Relaxed structures: Ti2PdS6

In Ti2PdS6, every Ti atom was replaced by Zr or Hf. Each began in the structure of Ti2PdS6, and the atoms and the lattice relaxed within its symmetry.

Ti2PdS6 (P-1), relaxed in rev-vdW-DF2 (VASP):
{"group": "P-1", "cell": {"a": 3.244, "b": 5.847, "c": 9.66, "alpha": 102.38, "beta": 97.23, "gamma": 104.14}, "sites": [["Pd", "1a", 0, 0, 0], ["S", "2i", 0.0425, 0.8294, 0.4498], ["S", "2i", 0.1111, 0.3118, 0.8819], ["S", "2i", 0.1753, 0.2423, 0.24], ["Ti", "2i", 0.4339, 0.0583, 0.7264]]}

Ti2PdS6 (P-1), relaxed in r2SCAN+D3(BJ) (VASP):
{"group": "P-1", "cell": {"a": 3.248, "b": 5.856, "c": 9.683, "alpha": 102.17, "beta": 97.0, "gamma": 104.51}, "sites": [["Pd", "1a", 0, 0, 0], ["S", "2i", 0.0363, 0.832, 0.4499], ["S", "2i", 0.1103, 0.3087, 0.8812], ["S", "2i", 0.1773, 0.2389, 0.2381], ["Ti", "2i", 0.4362, 0.0586, 0.7269]]}

Zr2PdS6 (P-1), relaxed in rev-vdW-DF2 (VASP):
{"group": "P-1", "cell": {"a": 3.474, "b": 5.643, "c": 10.001, "alpha": 102.06, "beta": 96.35, "gamma": 106.44}, "sites": [["Pd", "1a", 0, 0, 0], ["S", "2i", 0.0287, 0.8174, 0.4563], ["S", "2i", 0.129, 0.3295, 0.8885], ["S", "2i", 0.1841, 0.2575, 0.2339], ["Zr", "2i", 0.4541, 0.073, 0.7283]]}

Zr2PdS6 (P-1), relaxed in r2SCAN+D3(BJ) (VASP):
{"group": "P-1", "cell": {"a": 3.468, "b": 5.771, "c": 9.981, "alpha": 101.95, "beta": 96.39, "gamma": 106.15}, "sites": [["Pd", "1a", 0, 0, 0], ["S", "2i", 0.028, 0.8249, 0.4557], ["S", "2i", 0.1234, 0.3204, 0.8879], ["S", "2i", 0.1824, 0.2519, 0.2318], ["Zr", "2i", 0.4501, 0.067, 0.7295]]}

Hf2PdS6 (P-1), relaxed in rev-vdW-DF2 (VASP):
{"group": "P-1", "cell": {"a": 3.423, "b": 5.798, "c": 9.912, "alpha": 102.03, "beta": 96.84, "gamma": 105.48}, "sites": [["Hf", "2i", 0.4446, 0.0635, 0.729], ["Pd", "1a", 0, 0, 0], ["S", "2i", 0.0356, 0.8235, 0.4545], ["S", "2i", 0.1214, 0.3208, 0.8866], ["S", "2i", 0.1834, 0.2532, 0.235]]}

Hf2PdS6 (P-1), relaxed in r2SCAN+D3(BJ) (VASP):
{"group": "P-1", "cell": {"a": 3.416, "b": 5.889, "c": 9.9, "alpha": 101.8, "beta": 96.89, "gamma": 105.39}, "sites": [["Hf", "2i", 0.4419, 0.0606, 0.7297], ["Pd", "1a", 0, 0, 0], ["S", "2i", 0.034, 0.8296, 0.4544], ["S", "2i", 0.1169, 0.3136, 0.8856], ["S", "2i", 0.183, 0.2474, 0.2333]]}

Zr2PdS6 (P-1), held on the lattice of Ti2PdS6, relaxed in HSE06+D3 (VASP):
{"group": "P-1", "cell": {"a": 3.23, "b": 5.962, "c": 9.649, "alpha": 101.92, "beta": 96.95, "gamma": 104.36}, "sites": [["Pd", "1a", 0, 0, 0], ["S", "2i", 0.0335, 0.8305, 0.4582], ["S", "2i", 0.1299, 0.3169, 0.8928], ["S", "2i", 0.1756, 0.253, 0.2323], ["Zr", "2i", 0.4474, 0.0595, 0.7309]]}

Zr2PdS6 (P-1), held on the lattice of Ti2PdS6, relaxed in rev-vdW-DF2 (VASP):
{"group": "P-1", "cell": {"a": 3.244, "b": 5.848, "c": 9.66, "alpha": 102.37, "beta": 97.22, "gamma": 104.15}, "sites": [["Pd", "1a", 0, 0, 0], ["S", "2i", 0.0367, 0.8219, 0.456], ["S", "2i", 0.1344, 0.3247, 0.8935], ["S", "2i", 0.1758, 0.2656, 0.2352], ["Zr", "2i", 0.447, 0.0581, 0.7299]]}

Zr2PdS6 (P-1), held on the lattice of Ti2PdS6, relaxed in r2SCAN+D3(BJ) (VASP):
{"group": "P-1", "cell": {"a": 3.248, "b": 5.855, "c": 9.683, "alpha": 102.17, "beta": 97.0, "gamma": 104.5}, "sites": [["Pd", "1a", 0, 0, 0], ["S", "2i", 0.0323, 0.8251, 0.4571], ["S", "2i", 0.1329, 0.3214, 0.8926], ["S", "2i", 0.1774, 0.2607, 0.2335], ["Zr", "2i", 0.4491, 0.0594, 0.73]]}
